Relaxed structures: Li2Bi2ZrO4Se2

In Li2Bi2ZrO4Se2, a fraction x of the Li atoms was replaced by Ag. Every composition used one cell of 22 atoms with 4 of these sites, and the atoms and the lattice relaxed.

Li2Bi2ZrO4Se2 (I4/mmm), relaxed in r2SCAN (VASP):
{"group": "I4/mmm", "cell": {"a": 3.806, "c": 23.629}, "sites": [["Bi", "4e", 0, 0, 0.3924], ["Li", "4d", 0, 0.5, 0.25], ["O", "8g", 0, 0.5, 0.0525], ["Se", "4e", 0, 0, 0.1819], ["Zr", "2a", 0, 0, 0]]}

Li2Bi2ZrO4Se2 (I4/mmm), relaxed in PBEsol (VASP):
{"group": "I4/mmm", "cell": {"a": 3.786, "c": 23.492}, "sites": [["Bi", "4e", 0, 0, 0.3919], ["Li", "4d", 0, 0.5, 0.25], ["O", "8g", 0, 0.5, 0.0524], ["Se", "4e", 0, 0, 0.1809], ["Zr", "2a", 0, 0, 0]]}

Li3AgBi4Zr2O8Se4 (C222), unstable to distortion according to a learned potential, relaxed in PBEsol (VASP):
{"group": "C222", "cell": {"a": 5.359, "b": 23.811, "c": 5.359}, "sites": [["Ag", "2d", 0, 0, 0.5], ["Bi", "8l", 0.2488, 0.1433, 0.2511], ["Li", "2a", 0, 0, 0], ["Li", "2b", 0, 0.5, 0], ["Li", "2c", 0, 0.5, 0.5], ["O", "4g", 0, 0.1986, 0], ["O", "4g", 0, 0.3024, 0], ["O", "4h", 0, 0.1987, 0.5], ["O", "4h", 0, 0.3019, 0.5], ["Se", "8l", 0.2406, 0.428, 0.7592], ["Zr", "4k", 0.25, 0.25, 0.75]]}

LiAgBi2ZrO4Se2 (I-4m2), relaxed in r2SCAN (VASP):
{"group": "I-4m2", "cell": {"a": 3.816, "c": 24.366}, "sites": [["Ag", "2c", 0, 0.5, 0.25], ["Bi", "4e", 0, 0, 0.3957], ["Li", "2d", 0, 0.5, 0.75], ["O", "4f", 0, 0.5, 0.0509], ["O", "4f", 0, 0.5, 0.5509], ["Se", "4e", 0, 0, 0.1749], ["Zr", "2a", 0, 0, 0]]}

LiAgBi2ZrO4Se2 (I-4m2), relaxed in PBEsol (VASP):
{"group": "I-4m2", "cell": {"a": 3.793, "c": 24.125}, "sites": [["Ag", "2d", 0, 0.5, 0.75], ["Bi", "4e", 0, 0, 0.3947], ["Li", "2c", 0, 0.5, 0.25], ["O", "4f", 0, 0.5, 0.0511], ["O", "4f", 0, 0.5, 0.5511], ["Se", "4e", 0, 0, 0.1749], ["Zr", "2a", 0, 0, 0]]}

LiAg3Bi4Zr2O8Se4 (C222), unstable to distortion according to a learned potential, relaxed in PBEsol (VASP):
{"group": "C222", "cell": {"a": 5.374, "b": 24.38, "c": 5.374}, "sites": [["Ag", "2a", 0, 0, 0], ["Ag", "2b", 0, 0.5, 0], ["Ag", "2d", 0, 0, 0.5], ["Bi", "8l", 0.2489, 0.1458, 0.2486], ["Li", "2c", 0, 0.5, 0.5], ["O", "4g", 0, 0.1998, 0], ["O", "4g", 0, 0.3006, 0], ["O", "4h", 0, 0.1998, 0.5], ["O", "4h", 0, 0.3009, 0.5], ["Se", "8l", 0.2427, 0.4224, 0.7428], ["Zr", "4k", 0.25, 0.25, 0.7495]]}

Ag2Bi2ZrO4Se2 (I4/mmm), relaxed in r2SCAN (VASP):
{"group": "I4/mmm", "cell": {"a": 3.832, "c": 24.926}, "sites": [["Ag", "4d", 0, 0.5, 0.25], ["Bi", "4e", 0, 0, 0.3981], ["O", "8g", 0, 0.5, 0.0497], ["Se", "4e", 0, 0, 0.1694], ["Zr", "2a", 0, 0, 0]]}

Ag2Bi2ZrO4Se2 (I4/mmm), relaxed in PBEsol (VASP):
{"group": "I4/mmm", "cell": {"a": 3.806, "c": 24.612}, "sites": [["Ag", "4d", 0, 0.5, 0.25], ["Bi", "4e", 0, 0, 0.3968], ["O", "8g", 0, 0.5, 0.05], ["Se", "4e", 0, 0, 0.1699], ["Zr", "2a", 0, 0, 0]]}
